Relaxed structures: PbSrHfNbO6

Biaxial strain was applied to PbSrHfNbO6 in the (001) plane. Positive strain is tensile. The atoms and the rest of the lattice relaxed, so that the only stress is the imposed one.

PbSrHfNbO6 (F-43m), -0.5% biaxial strain in the (001) plane, relaxed in PBEsol (VASP):
{"group": "I-4m2", "cell": {"a": 5.72, "c": 8.152}, "sites": [["Hf", "2a", 0, 0, 0], ["Nb", "2b", 0, 0, 0.5], ["O", "4e", 0, 0, 0.2533], ["O", "8g", 0.2466, 0.2466, 0.5], ["Pb", "2d", 0, 0.5, 0.75], ["Sr", "2c", 0, 0.5, 0.25]]}

PbSrHfNbO6 (F-43m), -1% biaxial strain in the (001) plane, relaxed in PBEsol (VASP):
{"group": "I-4m2", "cell": {"a": 5.691, "c": 8.174}, "sites": [["Hf", "2a", 0, 0, 0], ["Nb", "2b", 0, 0, 0.5], ["O", "4e", 0, 0, 0.2533], ["O", "8g", 0.2467, 0.2467, 0.5], ["Pb", "2d", 0, 0.5, 0.75], ["Sr", "2c", 0, 0.5, 0.25]]}

PbSrHfNbO6 (F-43m), -1.5% biaxial strain in the (001) plane, relaxed in PBEsol (VASP):
{"group": "I-4m2", "cell": {"a": 5.662, "c": 8.198}, "sites": [["Hf", "2a", 0, 0, 0], ["Nb", "2b", 0, 0, 0.5], ["O", "4e", 0, 0, 0.2533], ["O", "8g", 0.2467, 0.2467, 0.5], ["Pb", "2d", 0, 0.5, 0.75], ["Sr", "2c", 0, 0.5, 0.25]]}

PbSrHfNbO6 (F-43m), -1.5% biaxial strain in the (001) plane, other dimensions held, relaxed in PBEsol (VASP):
{"group": "I-4m2", "cell": {"a": 5.662, "c": 8.13}, "sites": [["Hf", "2a", 0, 0, 0], ["Nb", "2b", 0, 0, 0.5], ["O", "4e", 0, 0, 0.2532], ["O", "8g", 0.2467, 0.2467, 0.5], ["Pb", "2d", 0, 0.5, 0.75], ["Sr", "2c", 0, 0.5, 0.25]]}
